Relaxed structures: Rh2In2Sn

In Rh2In2Sn, every In atom was replaced by Mg, Al or Ga. Each began in the structure of Rh2In2Sn, and the atoms and the lattice relaxed within its symmetry.

Rh2In2Sn (P-3m1), relaxed in PBEsol (our DFT code):
{"group": "P-3m1", "cell": {"a": 4.436, "c": 5.527}, "sites": [["In", "2d", "1/3", "2/3", 0.6389], ["Rh", "2d", "1/3", "2/3", 0.1426], ["Sn", "1a", 0, 0, 0]]}

Rh2In2Sn (P-3m1), relaxed in vdW-DF3-opt1 (Quantum ESPRESSO):
{"group": "P-3m1", "cell": {"a": 4.447, "c": 5.538}, "sites": [["In", "2d", "1/3", "2/3", 0.6389], ["Rh", "2d", "1/3", "2/3", 0.144], ["Sn", "1a", 0, 0, 0]]}

Rh2In2Sn (P-3m1), relaxed in rev-vdW-DF2 (VASP):
{"group": "P-3m1", "cell": {"a": 4.473, "c": 5.578}, "sites": [["In", "2d", "1/3", "2/3", 0.6388], ["Rh", "2d", "1/3", "2/3", 0.1432], ["Sn", "1a", 0, 0, 0]]}

Rh2In2Sn (P-3m1), relaxed in r2SCAN+SOC (our DFT code):
{"group": "P-3m1", "cell": {"a": 4.455, "c": 5.557}, "sites": [["In", "2d", "1/3", "2/3", 0.6396], ["Rh", "2d", "1/3", "2/3", 0.144], ["Sn", "1a", 0, 0, 0]]}

Rh2In2Sn (P-3m1), relaxed in HISS (our DFT code):
{"group": "P-3m1", "cell": {"a": 4.42, "c": 5.53}, "sites": [["In", "2d", "1/3", "2/3", 0.6405], ["Rh", "2d", "1/3", "2/3", 0.1438], ["Sn", "1a", 0, 0, 0]]}

Rh2In2Sn (P-3m1), relaxed in HSE06 (our DFT code):
{"group": "P-3m1", "cell": {"a": 4.442, "c": 5.551}, "sites": [["In", "2d", "1/3", "2/3", 0.6399], ["Rh", "2d", "1/3", "2/3", 0.1432], ["Sn", "1a", 0, 0, 0]]}

Rh2Mg2Sn (P-3m1), relaxed in PBEsol (our DFT code):
{"group": "P-3m1", "cell": {"a": 4.432, "c": 5.35}, "sites": [["Mg", "2d", "1/3", "2/3", 0.6394], ["Rh", "2d", "1/3", "2/3", 0.1349], ["Sn", "1a", 0, 0, 0]]}

Rh2Mg2Sn (P-3m1), relaxed in vdW-DF3-opt1 (Quantum ESPRESSO):
{"group": "P-3m1", "cell": {"a": 4.442, "c": 5.34}, "sites": [["Mg", "2d", "1/3", "2/3", 0.6403], ["Rh", "2d", "1/3", "2/3", 0.1386], ["Sn", "1a", 0, 0, 0]]}

Rh2Mg2Sn (P-3m1), relaxed in rev-vdW-DF2 (VASP):
{"group": "P-3m1", "cell": {"a": 4.46, "c": 5.363}, "sites": [["Mg", "2d", "1/3", "2/3", 0.6404], ["Rh", "2d", "1/3", "2/3", 0.1387], ["Sn", "1a", 0, 0, 0]]}

Rh2Mg2Sn (P-3m1), relaxed in r2SCAN+SOC (our DFT code):
{"group": "P-3m1", "cell": {"a": 4.451, "c": 5.351}, "sites": [["Mg", "2d", "1/3", "2/3", 0.6406], ["Rh", "2d", "1/3", "2/3", 0.1364], ["Sn", "1a", 0, 0, 0]]}

Rh2Mg2Sn (P-3m1), relaxed in HSE06 (our DFT code):
{"group": "P-3m1", "cell": {"a": 4.442, "c": 5.34}, "sites": [["Mg", "2d", "1/3", "2/3", 0.6415], ["Rh", "2d", "1/3", "2/3", 0.1361], ["Sn", "1a", 0, 0, 0]]}

Rh2Al2Sn (P-3m1), relaxed in PBEsol (our DFT code):
{"group": "P-3m1", "cell": {"a": 4.325, "c": 5.124}, "sites": [["Al", "2d", "1/3", "2/3", 0.6401], ["Rh", "2d", "1/3", "2/3", 0.159], ["Sn", "1a", 0, 0, 0]]}

Rh2Al2Sn (P-3m1), relaxed in vdW-DF3-opt1 (Quantum ESPRESSO):
{"group": "P-3m1", "cell": {"a": 4.333, "c": 5.147}, "sites": [["Al", "2d", "1/3", "2/3", 0.6399], ["Rh", "2d", "1/3", "2/3", 0.1615], ["Sn", "1a", 0, 0, 0]]}

Rh2Al2Sn (P-3m1), relaxed in rev-vdW-DF2 (VASP):
{"group": "P-3m1", "cell": {"a": 4.347, "c": 5.163}, "sites": [["Al", "2d", "1/3", "2/3", 0.6399], ["Rh", "2d", "1/3", "2/3", 0.1616], ["Sn", "1a", 0, 0, 0]]}

Rh2Al2Sn (P-3m1), relaxed in r2SCAN+SOC (our DFT code):
{"group": "P-3m1", "cell": {"a": 4.334, "c": 5.141}, "sites": [["Al", "2d", "1/3", "2/3", 0.6399], ["Rh", "2d", "1/3", "2/3", 0.1603], ["Sn", "1a", 0, 0, 0]]}

Rh2Al2Sn (P-3m1), relaxed in HSE06 (our DFT code):
{"group": "P-3m1", "cell": {"a": 4.329, "c": 5.112}, "sites": [["Al", "2d", "1/3", "2/3", 0.6406], ["Rh", "2d", "1/3", "2/3", 0.1592], ["Sn", "1a", 0, 0, 0]]}

Rh2Ga2Sn (P-3m1), relaxed in vdW-DF3-opt1 (Quantum ESPRESSO):
{"group": "P-3m1", "cell": {"a": 4.395, "c": 5.102}, "sites": [["Ga", "2d", "1/3", "2/3", 0.6362], ["Rh", "2d", "1/3", "2/3", 0.1516], ["Sn", "1a", 0, 0, 0]]}

Rh2Ga2Sn (P-3m1), relaxed in rev-vdW-DF2 (VASP):
{"group": "P-3m1", "cell": {"a": 4.412, "c": 5.128}, "sites": [["Ga", "2d", "1/3", "2/3", 0.6361], ["Rh", "2d", "1/3", "2/3", 0.1514], ["Sn", "1a", 0, 0, 0]]}

Rh2Ga2Sn (P-3m1), relaxed in r2SCAN+SOC (our DFT code):
{"group": "P-3m1", "cell": {"a": 4.361, "c": 5.135}, "sites": [["Ga", "2d", "1/3", "2/3", 0.6372], ["Rh", "2d", "1/3", "2/3", 0.1555], ["Sn", "1a", 0, 0, 0]]}

Rh2Ga2Sn (P-3m1), relaxed in HISS (our DFT code):
{"group": "P-3m1", "cell": {"a": 4.321, "c": 5.121}, "sites": [["Ga", "2d", "1/3", "2/3", 0.6374], ["Rh", "2d", "1/3", "2/3", 0.1554], ["Sn", "1a", 0, 0, 0]]}

Rh2Ga2Sn (P-3m1), relaxed in HSE06 (our DFT code):
{"group": "P-3m1", "cell": {"a": 4.345, "c": 5.139}, "sites": [["Ga", "2d", "1/3", "2/3", 0.6368], ["Rh", "2d", "1/3", "2/3", 0.1546], ["Sn", "1a", 0, 0, 0]]}

Rh2Al2Sn (P-3m1), held on the lattice of Rh2In2Sn, relaxed in r2SCAN (our DFT code):
{"group": "P-3m1", "cell": {"a": 4.456, "c": 5.559}, "sites": [["Al", "2d", "1/3", "2/3", 0.6346], ["Rh", "2d", "1/3", "2/3", 0.1662], ["Sn", "1a", 0, 0, 0]]}

Rh2Al2Sn (P-3m1), held on the lattice of Rh2In2Sn, relaxed in PBEsol (our DFT code):
{"group": "P-3m1", "cell": {"a": 4.436, "c": 5.527}, "sites": [["Al", "2d", "1/3", "2/3", 0.6362], ["Rh", "2d", "1/3", "2/3", 0.1637], ["Sn", "1a", 0, 0, 0]]}

Rh2Al2Sn (P-3m1), held on the lattice of Rh2In2Sn, relaxed in vdW-DF3-opt1 (Quantum ESPRESSO):
{"group": "P-3m1", "cell": {"a": 4.447, "c": 5.538}, "sites": [["Al", "2d", "1/3", "2/3", 0.6347], ["Rh", "2d", "1/3", "2/3", 0.1681], ["Sn", "1a", 0, 0, 0]]}

Rh2Al2Sn (P-3m1), held on the lattice of Rh2In2Sn, relaxed in rev-vdW-DF2 (VASP):
{"group": "P-3m1", "cell": {"a": 4.472, "c": 5.578}, "sites": [["Al", "2d", "1/3", "2/3", 0.6342], ["Rh", "2d", "1/3", "2/3", 0.1692], ["Sn", "1a", 0, 0, 0]]}

Rh2Al2Sn (P-3m1), held on the lattice of Rh2In2Sn, relaxed in r2SCAN+SOC (our DFT code):
{"group": "P-3m1", "cell": {"a": 4.455, "c": 5.557}, "sites": [["Al", "2d", "1/3", "2/3", 0.6346], ["Rh", "2d", "1/3", "2/3", 0.1658], ["Sn", "1a", 0, 0, 0]]}

Rh2Al2Sn (P-3m1), held on the lattice of Rh2In2Sn, relaxed in HSE06 (our DFT code):
{"group": "P-3m1", "cell": {"a": 4.442, "c": 5.55}, "sites": [["Al", "2d", "1/3", "2/3", 0.635], ["Rh", "2d", "1/3", "2/3", 0.1656], ["Sn", "1a", 0, 0, 0]]}
